Relaxed structures: Sc2PTe2

The amount of Cl in a sheet of Sc2PTe2 was varied, by putting it in place of one Te atom in cells of 60, 35 and 20 atoms. In each cell the atoms and the in-plane lattice relaxed.

A sheet of Sc2PTe2, relaxed in r2SCAN:
5
Lattice="3.804 0 0 -1.902 3.2943 0 0 0 19.8709" pbc="T T F"
Te 1.902 1.098 6.502
Sc 0 2.196 8.418
P 0 0 9.935
Sc 1.902 1.098 11.453
Te 0 2.196 13.369

A sheet of Sc2PTe2, relaxed in PBEsol:
5
Lattice="3.6998 0 0 -1.8499 3.2041 0 0 0 19.8709" pbc="T T F"
Te 1.85 1.068 6.47
Sc 0 2.136 8.434
P 0 0 9.935
Sc 1.85 1.068 11.436
Te 0 2.136 13.401

A sheet of Sc2PTe2, relaxed in r2SCAN+SOC:
5
Lattice="3.8095 0 0 -1.9048 3.2991 0 0 0 19.8709" pbc="T T F"
Te 1.905 1.1 6.508
Sc 0 2.199 8.421
P 0 0 9.935
Sc 1.905 1.1 11.45
Te 0 2.199 13.363

A sheet of Sc2PTe2, relaxed in HSE06:
5
Lattice="3.7794 0 0 -1.8897 3.2731 0 0 0 19.8709" pbc="T T F"
Te 1.89 1.091 6.493
Sc 0 2.182 8.415
P 0 0 9.935
Sc 1.89 1.091 11.456
Te 0 2.182 13.378

Cl substituting for Te in a sheet of Sc2PTe2, 4.17% Cl, relaxed in r2SCAN:
60
Lattice="0 13.215 0 -11.4445 -6.6075 0 0 0 19.8709" pbc="T T F"
Te -7.676 -2.229 6.535
Te -1.997 1.05 6.467
Te -3.769 4.378 6.535
Te 0 4.508 6.467
Te -9.448 7.657 6.467
Te 0 11.066 6.535
Te -3.939 -2.255 6.568
Te -5.83 1.02 6.568
Te -9.553 1.235 6.568
Te -7.505 4.352 6.568
Te -5.614 7.628 6.568
Te -1.891 7.843 6.568
Sc 0 2.203 8.167
Sc -1.991 -1.118 8.376
Sc -9.564 -1.021 8.376
Sc -3.871 2.139 8.376
Sc -9.454 5.489 8.376
Sc -1.88 5.587 8.376
Sc -7.573 8.746 8.376
Sc -5.796 -1.144 8.491
Sc -7.63 2.202 8.512
Sc -5.648 5.464 8.491
Sc -3.815 8.81 8.512
Sc 0 8.895 8.491
P -9.554 -3.314 9.801
P 0 0.02 9.801
P -1.89 3.294 9.801
P -7.715 -0.018 10.015
P -3.878 -0.037 9.955
P -5.664 3.239 10.015
P -9.511 3.386 10.015
P -7.566 6.571 9.955
P -3.73 6.589 10.015
P 0 6.681 9.955
P -5.781 9.847 10.015
P -1.934 9.994 10.015
Sc -9.58 -5.482 11.229
Sc -1.865 1.126 11.229
Sc 0 4.356 11.229
Sc -7.764 -2.28 11.377
Sc -3.68 4.327 11.377
Sc 0 11.168 11.377
Sc -3.945 -2.218 11.564
Sc -5.8 0.997 11.564
Sc -9.589 1.221 11.564
Sc -7.5 4.39 11.564
Sc -5.644 7.604 11.564
Sc -1.856 7.829 11.564
Cl 0 2.203 12.656
Te -6.151 -1.349 13.412
Te -9.953 -1.064 13.431
Te -2.148 -0.76 13.431
Te -3.64 1.824 13.431
Te -7.63 2.202 13.377
Te -5.293 5.259 13.412
Te -1.492 5.544 13.431
Te -9.297 5.847 13.431
Te -7.805 8.431 13.431
Te -3.815 8.81 13.377
Te 0 9.305 13.412

Cl substituting for Te in a sheet of Sc2PTe2, 4.17% Cl, relaxed in PBEsol:
60
Lattice="0 12.8569 0 -11.1344 -6.4284 0 0 0 19.8709" pbc="T T F"
Te -1.956 1.014 6.441
Te 0 4.401 6.441
Te -9.179 7.442 6.441
Te -7.451 -2.159 6.503
Te -3.84 -2.201 6.53
Te -5.682 0.989 6.53
Te -9.293 1.212 6.53
Te -7.294 4.227 6.53
Te -3.684 4.27 6.503
Te -5.452 7.417 6.53
Te -1.842 7.641 6.53
Te 0 10.746 6.503
Sc 0 2.143 8.209
Sc -1.93 -1.078 8.403
Sc -9.31 -1.004 8.403
Sc -3.754 2.082 8.403
Sc -9.204 5.35 8.403
Sc -1.824 5.425 8.403
Sc -7.38 8.51 8.403
Sc -5.648 -1.118 8.517
Sc -7.423 2.143 8.534
Sc -5.486 5.31 8.517
Sc -3.711 8.571 8.534
Sc 0 8.665 8.517
P -9.303 -3.228 9.799
P 0 0.028 9.799
P -1.831 3.2 9.799
P -7.502 -0.014 10.007
P -3.773 -0.035 9.954
P -5.516 3.153 10.007
P -9.252 3.289 10.007
P -7.362 6.393 9.954
P -3.633 6.414 10.007
P 0 6.499 9.954
P -5.619 9.582 10.007
P -1.883 9.718 10.007
Sc -9.312 -5.338 11.275
Sc -1.823 1.091 11.275
Sc 0 4.247 11.275
Sc -7.568 -2.227 11.396
Sc -3.566 4.202 11.396
Sc 0 10.882 11.396
Sc -3.816 -2.154 11.532
Sc -5.629 0.986 11.532
Sc -9.322 1.168 11.532
Sc -7.318 4.275 11.532
Sc -5.505 7.414 11.532
Sc -1.813 7.596 11.532
Cl 0 2.143 12.711
Te -9.562 -1.04 13.409
Te -2.024 -0.842 13.409
Te -3.597 1.882 13.409
Te -7.423 2.143 13.41
Te -1.572 5.388 13.409
Te -9.11 5.587 13.409
Te -7.538 8.31 13.409
Te -3.711 8.571 13.41
Te -5.976 -1.307 13.457
Te -5.159 5.121 13.457
Te 0 9.043 13.457

Cl substituting for Te in a sheet of Sc2PTe2, 4.17% Cl, relaxed in HSE06:
60
Lattice="0 13.1727 0 -11.4079 -6.5863 0 0 0 19.8709" pbc="T T F"
Te -7.682 -2.24 6.534
Te -1.996 1.043 6.46
Te -3.726 4.347 6.534
Te 0 4.5 6.46
Te -9.412 7.63 6.46
Te 0 11.065 6.534
Te -3.948 -2.249 6.572
Te -5.823 0.999 6.572
Te -9.533 1.25 6.572
Te -7.46 4.338 6.572
Te -5.585 7.585 6.572
Te -1.875 7.836 6.572
Sc 0 2.195 8.152
Sc -1.996 -1.118 8.373
Sc -9.537 -1.005 8.373
Sc -3.868 2.123 8.373
Sc -9.412 5.468 8.373
Sc -1.871 5.581 8.373
Sc -7.54 8.71 8.373
Sc -5.786 -1.145 8.495
Sc -7.605 2.195 8.516
Sc -5.622 5.441 8.495
Sc -3.803 8.782 8.516
Sc 0 8.877 8.495
P -9.524 -3.304 9.792
P 0 0.021 9.792
P -1.883 3.283 9.792
P -7.697 -0.017 10.017
P -3.872 -0.04 9.959
P -5.643 3.223 10.017
P -9.476 3.381 10.017
P -7.536 6.546 9.959
P -3.711 6.569 10.017
P 0 6.667 9.959
P -5.765 9.809 10.017
P -1.932 9.967 10.017
Sc -9.55 -5.464 11.219
Sc -1.858 1.123 11.219
Sc 0 4.341 11.219
Sc -7.741 -2.274 11.366
Sc -3.666 4.312 11.366
Sc 0 11.134 11.366
Sc -3.943 -2.212 11.574
Sc -5.788 0.984 11.574
Sc -9.563 1.227 11.574
Sc -7.465 4.375 11.574
Sc -5.62 7.571 11.574
Sc -1.845 7.813 11.574
Cl 0 2.195 12.647
Te -6.138 -1.348 13.402
Te -9.948 -1.054 13.439
Te -2.16 -0.737 13.439
Te -3.62 1.791 13.439
Te -7.605 2.195 13.382
Te -5.27 5.238 13.402
Te -1.46 5.533 13.439
Te -9.247 5.849 13.439
Te -7.788 8.377 13.439
Te -3.803 8.782 13.382
Te 0 9.283 13.402

Cl substituting for Te in a sheet of Sc2PTe2, 7.14% Cl, relaxed in r2SCAN:
35
Lattice="-9.5171 3.2968 0 1.9034 -9.8905 0 0 0 19.8709" pbc="T T F"
Te -0.01 -8.791 6.518
Te -5.705 -5.504 6.518
Te -1.899 -5.502 6.524
Te -7.608 -2.189 6.518
Te -3.815 -2.198 6.524
Te 0.004 -2.191 6.524
Te -5.71 1.099 6.516
Sc -1.908 -7.697 8.446
Sc -7.614 -4.396 8.418
Sc -3.801 -4.404 8.434
Sc 0.004 -4.387 8.434
Sc -5.711 -1.093 8.446
Sc -1.913 -1.1 8.434
Sc -7.608 2.196 8.446
P 1.899 -9.885 9.943
P 0.007 -6.593 9.943
P -5.713 -3.304 9.943
P -3.802 -6.593 9.957
P -1.903 -3.297 9.954
P -7.617 0.004 9.957
P -3.809 -0.005 9.957
Sc 0.004 -8.782 11.473
Sc -5.721 -5.497 11.473
Sc -1.879 -5.493 11.469
Sc -7.607 -2.206 11.473
Sc -3.818 -2.22 11.469
Sc -0.013 -2.177 11.469
Sc -5.71 1.099 11.502
Cl -7.614 -4.396 12.86
Te -1.881 -7.693 13.37
Te -3.793 -4.473 13.364
Te 0.06 -4.345 13.364
Te -5.722 -1.119 13.37
Te -1.977 -1.073 13.364
Te -7.625 2.218 13.37

Cl substituting for Te in a sheet of Sc2PTe2, 7.14% Cl, relaxed in PBEsol:
35
Lattice="-9.2786 3.2142 0 1.8557 -9.6426 0 0 0 19.8709" pbc="T T F"
Te -0.011 -8.57 6.496
Te -5.562 -5.367 6.496
Te -1.85 -5.362 6.5
Te -7.416 -2.134 6.496
Te -3.718 -2.145 6.5
Te 0.001 -2.136 6.5
Te -5.567 1.071 6.498
Sc -7.423 -4.286 8.432
Sc -1.859 -7.505 8.462
Sc -3.707 -4.295 8.451
Sc 0.006 -4.277 8.451
Sc -5.57 -1.066 8.462
Sc -1.866 -1.07 8.451
Sc -7.417 2.142 8.462
P 1.851 -9.635 9.943
P 0.009 -6.428 9.943
P -5.571 -3.222 9.943
P -1.856 -3.214 9.95
P -3.704 -6.426 9.958
P -7.429 0.005 9.958
P -3.713 -0.008 9.958
Sc 0.009 -8.556 11.463
Sc -5.585 -5.357 11.463
Sc -1.828 -5.355 11.451
Sc -7.414 -2.158 11.463
Sc -3.723 -2.168 11.451
Sc -0.016 -2.12 11.451
Sc -5.567 1.071 11.472
Cl -7.423 -4.286 12.885
Te -1.848 -7.501 13.391
Te -3.685 -4.37 13.387
Te 0.06 -4.22 13.387
Te -5.572 -1.078 13.391
Te -1.942 -1.052 13.387
Te -7.426 2.15 13.391

Cl substituting for Te in a sheet of Sc2PTe2, 7.14% Cl, relaxed in HSE06:
35
Lattice="-9.4648 3.2787 0 1.893 -9.8361 0 0 0 19.8709" pbc="T T F"
Te -0.011 -8.745 6.511
Te -5.672 -5.473 6.511
Te -1.886 -5.477 6.519
Te -7.568 -2.176 6.511
Te -3.8 -2.186 6.519
Te 0.007 -2.174 6.519
Te -5.679 1.093 6.511
Sc -1.897 -7.656 8.445
Sc -7.572 -4.372 8.413
Sc -3.779 -4.381 8.43
Sc 0.005 -4.36 8.43
Sc -5.682 -1.087 8.445
Sc -1.905 -1.094 8.43
Sc -7.565 2.185 8.445
P 1.887 -9.827 9.941
P 0.011 -6.557 9.941
P -5.684 -3.288 9.941
P -3.778 -6.557 9.959
P -1.893 -3.279 9.953
P -7.576 0.007 9.959
P -3.79 -0.007 9.959
Sc 0.003 -8.733 11.475
Sc -5.689 -5.467 11.475
Sc -1.862 -5.465 11.467
Sc -7.565 -2.193 11.475
Sc -3.802 -2.212 11.467
Sc -0.015 -2.159 11.467
Sc -5.679 1.093 11.512
Cl -7.572 -4.372 12.861
Te -1.863 -7.652 13.378
Te -3.756 -4.471 13.371
Te 0.071 -4.296 13.371
Te -5.696 -1.118 13.378
Te -1.994 -1.069 13.371
Te -7.585 2.213 13.378

Cl substituting for Te in a sheet of Sc2PTe2, 12.5% Cl, relaxed in r2SCAN:
20
Lattice="7.6157 0 0 -3.8078 6.5954 0 0 0 19.8709" pbc="T T F"
Te 1.908 1.097 6.535
Te 5.707 1.097 6.535
Te 0 4.402 6.535
Te 3.808 4.397 6.528
Sc 0 2.198 8.434
Sc 3.808 2.191 8.453
Sc -1.897 5.5 8.453
Sc 1.897 5.5 8.453
P 0 0.001 9.96
P 3.808 0 9.964
P -1.903 3.297 9.96
P 1.903 3.297 9.96
Sc 1.9 1.101 11.498
Sc 5.716 1.101 11.498
Sc 0 4.392 11.498
Sc 3.808 4.397 11.473
Cl 0 2.198 12.872
Te 3.808 2.182 13.366
Te -1.89 5.504 13.366
Te 1.89 5.504 13.366

Cl substituting for Te in a sheet of Sc2PTe2, 12.5% Cl, relaxed in PBEsol:
20
Lattice="7.4326 0 0 -3.7163 6.4368 0 0 0 19.8709" pbc="T T F"
Te 1.864 1.07 6.519
Te 5.569 1.07 6.519
Te 0 4.297 6.519
Te 3.716 4.291 6.506
Sc 0 2.146 8.447
Sc 3.716 2.137 8.471
Sc -1.851 5.368 8.471
Sc 1.851 5.368 8.471
P 0 0 9.96
P 3.716 0 9.961
P -1.858 3.219 9.96
P 1.858 3.219 9.96
Sc 1.848 1.079 11.481
Sc 5.585 1.079 11.481
Sc 0 4.279 11.481
Sc 3.716 4.291 11.454
Cl 0 2.146 12.884
Te 3.716 2.127 13.388
Te -1.842 5.373 13.388
Te 1.842 5.373 13.388

Cl substituting for Te in a sheet of Sc2PTe2, 12.5% Cl, relaxed in r2SCAN+SOC:
20
Lattice="7.6329 0 0 -3.8164 6.6103 0 0 0 19.8709" pbc="T T F"
Te 1.912 1.1 6.547
Te 5.721 1.1 6.547
Te 0 4.411 6.547
Te 3.816 4.407 6.544
Sc 0 2.203 8.437
Sc 3.816 2.196 8.454
Sc -1.902 5.512 8.454
Sc 1.902 5.512 8.454
P 0 0 9.96
P 3.816 0 9.967
P -1.908 3.305 9.96
P 1.908 3.305 9.96
Sc 1.903 1.105 11.492
Sc 5.73 1.105 11.492
Sc 0 4.401 11.492
Sc 3.816 4.407 11.473
Cl 0 2.203 12.867
Te 3.816 2.186 13.354
Te -1.893 5.517 13.354
Te 1.893 5.517 13.354

Cl substituting for Te in a sheet of Sc2PTe2, 12.5% Cl, relaxed in HSE06:
20
Lattice="7.5764 0 0 -3.7882 6.5613 0 0 0 19.8709" pbc="T T F"
Te 1.899 1.091 6.53
Te 5.677 1.091 6.53
Te 0 4.38 6.53
Te 3.788 4.374 6.523
Sc 0 2.187 8.431
Sc 3.788 2.179 8.452
Sc -1.887 5.472 8.452
Sc 1.887 5.472 8.452
P 0 0.002 9.961
P 3.788 0 9.962
P -1.892 3.28 9.961
P 1.892 3.28 9.961
Sc 1.892 1.095 11.502
Sc 5.684 1.095 11.502
Sc 0 4.372 11.502
Sc 3.788 4.374 11.472
Cl 0 2.187 12.874
Te 3.788 2.171 13.371
Te -1.88 5.476 13.371
Te 1.88 5.476 13.371
